Relaxed structures: Fe3Ge

Films of Fe3Ge with (111) faces were cut to different thicknesses. Each has the bulk's composition, and bare surfaces. The in-plane lattice was held at the bulk's, and all atoms relaxed.

The (111) surface of Fe3Ge (Pm-3m), 6.2 Å film, spin-polarized, relaxed in PBEsol (Quantum ESPRESSO):
12
Lattice="5.0689 0 0 -2.5344 4.3898 0 0 0 17.1387" pbc="T T F"
Ge 2.534 1.463 6.31
Fe 0 1.439 6.562
Fe -1.289 3.671 6.562
Fe 1.289 3.671 6.562
Fe 1.267 0.732 8.569
Fe 3.802 0.732 8.569
Ge 0 2.927 8.569
Fe 2.534 2.927 8.569
Fe 2.534 0.025 10.576
Fe 1.289 2.183 10.576
Fe 3.78 2.183 10.576
Ge 0 0 10.829

The (111) surface of Fe3Ge (Pm-3m), 8.3 Å film, spin-polarized, relaxed in PBEsol (Quantum ESPRESSO):
16
Lattice="5.0689 0 0 -2.5344 4.3898 0 0 0 19.2081" pbc="T T F"
Ge 2.534 1.463 6.287
Fe 0 1.44 6.558
Fe -1.288 3.67 6.558
Fe 1.288 3.67 6.558
Fe 1.279 0.739 8.554
Fe 3.79 0.739 8.554
Ge 0 2.927 8.588
Fe 2.534 2.913 8.554
Ge 0 0 10.62
Fe 2.534 0.014 10.654
Fe 1.279 2.188 10.654
Fe 3.79 2.188 10.654
Fe 0 1.487 12.65
Fe -1.247 3.646 12.65
Fe 1.247 3.646 12.65
Ge 2.534 1.463 12.921
